Relaxed structures: Pd3Bi2Se2

A uniaxial stress strained Pd3Bi2Se2 along [001]. Positive strain is tensile. Indices refer to the conventional cell of the ordered crystal (C2/m). The atoms and the rest of the lattice relaxed, so that the only stress is the imposed one.

Pd3Bi2Se2 (C2/m), relaxed in r2SCAN (VASP):
{"group": "C2/m", "cell": {"a": 11.906, "b": 8.529, "c": 8.485, "beta": 133.42}, "sites": [["Bi", "4i", 0.2027, 0, 0.6859], ["Bi", "4i", 0.2499, 0, 0.2636], ["Pd", "4f", 0.25, 0.25, 0.5], ["Pd", "4h", 0, 0.2854, 0.5], ["Pd", "4i", 0.0297, 0, 0.8113], ["Se", "8j", 0.0294, 0.2888, 0.8174]]}

Pd3Bi2Se2 (C2/m), relaxed in vdW-DF (SIESTA):
{"group": "C2/m", "cell": {"a": 12.267, "b": 8.74, "c": 8.756, "beta": 133.83}, "sites": [["Bi", "4i", 0.2085, 0, 0.6904], ["Bi", "4i", 0.2494, 0, 0.2626], ["Pd", "4f", 0.25, 0.25, 0.5], ["Pd", "4h", 0, 0.281, 0.5], ["Pd", "4i", 0.0287, 0, 0.8067], ["Se", "8j", 0.0323, 0.2909, 0.8204]]}

Pd3Bi2Se2 (C2/m), -1.5% uniaxial strain along [001], relaxed in r2SCAN (VASP):
{"group": "C2/m", "cell": {"a": 11.874, "b": 8.565, "c": 8.357, "beta": 132.83}, "sites": [["Bi", "4i", 0.2016, 0, 0.6868], ["Bi", "4i", 0.2466, 0.5, 0.7338], ["Pd", "4f", 0.25, 0.25, 0.5], ["Pd", "4h", 0, 0.2842, 0.5], ["Pd", "4i", 0.0283, 0, 0.8134], ["Se", "8j", 0.0274, 0.2878, 0.8193]]}

Pd3Bi2Se2 (C2/m), -1.5% uniaxial strain along [001], relaxed in PBEsol (VASP):
{"group": "C2/m", "cell": {"a": 11.681, "b": 8.426, "c": 8.26, "beta": 132.88}, "sites": [["Bi", "4i", 0.2114, 0, 0.6986], ["Bi", "4i", 0.2468, 0.5, 0.7384], ["Pd", "4f", 0.25, 0.25, 0.5], ["Pd", "4h", 0, 0.279, 0.5], ["Pd", "4i", 0.0246, 0, 0.806], ["Se", "8j", 0.0299, 0.2914, 0.824]]}

Pd3Bi2Se2 (C2/m), -1.5% uniaxial strain along [001], relaxed in vdW-DF (SIESTA):
{"group": "C2/m", "cell": {"a": 12.246, "b": 8.762, "c": 8.625, "beta": 133.18}, "sites": [["Bi", "4i", 0.2067, 0, 0.6913], ["Bi", "4i", 0.2474, 0.5, 0.7359], ["Pd", "4f", 0.25, 0.25, 0.5], ["Pd", "4h", 0, 0.2806, 0.5], ["Pd", "4i", 0.0267, 0, 0.8077], ["Se", "8j", 0.0295, 0.2903, 0.8216]]}

Pd3Bi2Se2 (C2/m), -0.75% uniaxial strain along [001], relaxed in r2SCAN (VASP):
{"group": "C2/m", "cell": {"a": 11.89, "b": 8.548, "c": 8.42, "beta": 133.12}, "sites": [["Bi", "4i", 0.2021, 0, 0.6863], ["Bi", "4i", 0.2484, 0.5, 0.735], ["Pd", "4f", 0.25, 0.25, 0.5], ["Pd", "4h", 0, 0.2849, 0.5], ["Pd", "4i", 0.029, 0, 0.8123], ["Se", "8j", 0.0284, 0.2883, 0.8184]]}

Pd3Bi2Se2 (C2/m), -0.75% uniaxial strain along [001], relaxed in PBEsol (VASP):
{"group": "C2/m", "cell": {"a": 11.691, "b": 8.412, "c": 8.323, "beta": 133.2}, "sites": [["Bi", "4i", 0.2125, 0, 0.6985], ["Bi", "4i", 0.2486, 0.5, 0.7395], ["Pd", "4f", 0.25, 0.25, 0.5], ["Pd", "4h", 0, 0.2792, 0.5], ["Pd", "4i", 0.0255, 0, 0.805], ["Se", "8j", 0.0313, 0.2918, 0.8232]]}

Pd3Bi2Se2 (C2/m), -0.75% uniaxial strain along [001], relaxed in vdW-DF (SIESTA):
{"group": "C2/m", "cell": {"a": 12.259, "b": 8.75, "c": 8.69, "beta": 133.53}, "sites": [["Bi", "4i", 0.2076, 0, 0.6909], ["Bi", "4i", 0.249, 0.5, 0.7366], ["Pd", "4f", 0.25, 0.25, 0.5], ["Pd", "4h", 0, 0.2808, 0.5], ["Pd", "4i", 0.0277, 0, 0.8071], ["Se", "8j", 0.031, 0.2907, 0.8211]]}

Pd3Bi2Se2 (C2/m), +0.75% uniaxial strain along [001], relaxed in r2SCAN (VASP):
{"group": "C2/m", "cell": {"a": 11.925, "b": 8.51, "c": 8.547, "beta": 133.7}, "sites": [["Bi", "4i", 0.2031, 0, 0.6853], ["Bi", "4i", 0.2481, 0, 0.2623], ["Pd", "4f", 0.25, 0.25, 0.5], ["Pd", "4h", 0, 0.2861, 0.5], ["Pd", "4i", 0.0304, 0, 0.8105], ["Se", "8j", 0.0304, 0.2894, 0.8165]]}

Pd3Bi2Se2 (C2/m), +0.75% uniaxial strain along [001], relaxed in PBEsol (VASP):
{"group": "C2/m", "cell": {"a": 11.708, "b": 8.384, "c": 8.449, "beta": 133.84}, "sites": [["Bi", "4i", 0.2149, 0, 0.6985], ["Bi", "4i", 0.2479, 0, 0.2582], ["Pd", "4f", 0.25, 0.25, 0.5], ["Pd", "4h", 0, 0.2795, 0.5], ["Pd", "4i", 0.0273, 0, 0.8032], ["Se", "8j", 0.0341, 0.2926, 0.8217]]}

Pd3Bi2Se2 (C2/m), +0.75% uniaxial strain along [001], relaxed in vdW-DF (SIESTA):
{"group": "C2/m", "cell": {"a": 12.282, "b": 8.726, "c": 8.821, "beta": 134.12}, "sites": [["Bi", "4i", 0.209, 0, 0.6899], ["Bi", "4i", 0.2479, 0, 0.2617], ["Pd", "4f", 0.25, 0.25, 0.5], ["Pd", "4h", 0, 0.2813, 0.5], ["Pd", "4i", 0.0294, 0, 0.8064], ["Se", "8j", 0.0333, 0.2912, 0.8195]]}

Pd3Bi2Se2 (C2/m), +1.5% uniaxial strain along [001], relaxed in r2SCAN (VASP):
{"group": "C2/m", "cell": {"a": 11.941, "b": 8.493, "c": 8.597, "beta": 133.9}, "sites": [["Bi", "4i", 0.0147, 0, 0.261], ["Bi", "4i", 0.0188, 0.5, 0.3152], ["Pd", "4f", 0.25, 0.25, 0.5], ["Pd", "4h", 0, 0.2133, 0.5], ["Pd", "4i", 0.2212, 0, 0.1902], ["Se", "8j", 0.2158, 0.2899, 0.1845]]}

Pd3Bi2Se2 (C2/m), +1.5% uniaxial strain along [001], relaxed in PBEsol (VASP):
{"group": "C2/m", "cell": {"a": 11.719, "b": 8.37, "c": 8.415, "beta": 133.47}, "sites": [["Bi", "4i", 0.011, 0, 0.2572], ["Bi", "4i", 0.0176, 0.5, 0.3015], ["Pd", "4f", 0.25, 0.25, 0.5], ["Pd", "4h", 0, 0.2204, 0.5], ["Pd", "4i", 0.2256, 0, 0.1974], ["Se", "8j", 0.2145, 0.293, 0.1791]]}

Pd3Bi2Se2 (C2/m), +1.5% uniaxial strain along [001], relaxed in vdW-DF (SIESTA):
{"group": "C2/m", "cell": {"a": 12.299, "b": 8.712, "c": 8.788, "beta": 133.76}, "sites": [["Bi", "4i", 0.0144, 0, 0.2607], ["Bi", "4i", 0.0202, 0.5, 0.3104], ["Pd", "4f", 0.25, 0.25, 0.5], ["Pd", "4h", 0, 0.2184, 0.5], ["Pd", "4i", 0.2243, 0, 0.1942], ["Se", "8j", 0.2156, 0.2915, 0.1812]]}

Pd3Bi2Se2 (C2/m), +1.5% uniaxial strain along [001], other dimensions held, relaxed in r2SCAN (VASP):
{"group": "C2/m", "cell": {"a": 11.992, "b": 8.527, "c": 8.611, "beta": 133.84}, "sites": [["Bi", "4i", 0.2013, 0, 0.6825], ["Bi", "4i", 0.2471, 0, 0.2621], ["Pd", "4f", 0.25, 0.25, 0.5], ["Pd", "4h", 0, 0.2872, 0.5], ["Pd", "4i", 0.0306, 0, 0.8102], ["Se", "8j", 0.0298, 0.2889, 0.8142]]}

Pd3Bi2Se2 (C2/m), +1.5% uniaxial strain along [001], other dimensions held, relaxed in PBEsol (VASP):
{"group": "C2/m", "cell": {"a": 11.783, "b": 8.398, "c": 8.49, "beta": 133.79}, "sites": [["Bi", "4i", 0.0115, 0, 0.2581], ["Bi", "4i", 0.0172, 0.5, 0.3049], ["Pd", "4f", 0.25, 0.25, 0.5], ["Pd", "4h", 0, 0.2185, 0.5], ["Pd", "4i", 0.224, 0, 0.1961], ["Se", "8j", 0.2141, 0.2922, 0.1809]]}

Pd3Bi2Se2 (C2/m), +1.5% uniaxial strain along [001], other dimensions held, relaxed in vdW-DF (SIESTA):
{"group": "C2/m", "cell": {"a": 12.354, "b": 8.74, "c": 8.853, "beta": 134.02}, "sites": [["Bi", "4i", 0.0147, 0, 0.2615], ["Bi", "4i", 0.02, 0.5, 0.3131], ["Pd", "4f", 0.25, 0.25, 0.5], ["Pd", "4h", 0, 0.2173, 0.5], ["Pd", "4i", 0.2233, 0, 0.1935], ["Se", "8j", 0.2154, 0.2909, 0.1826]]}
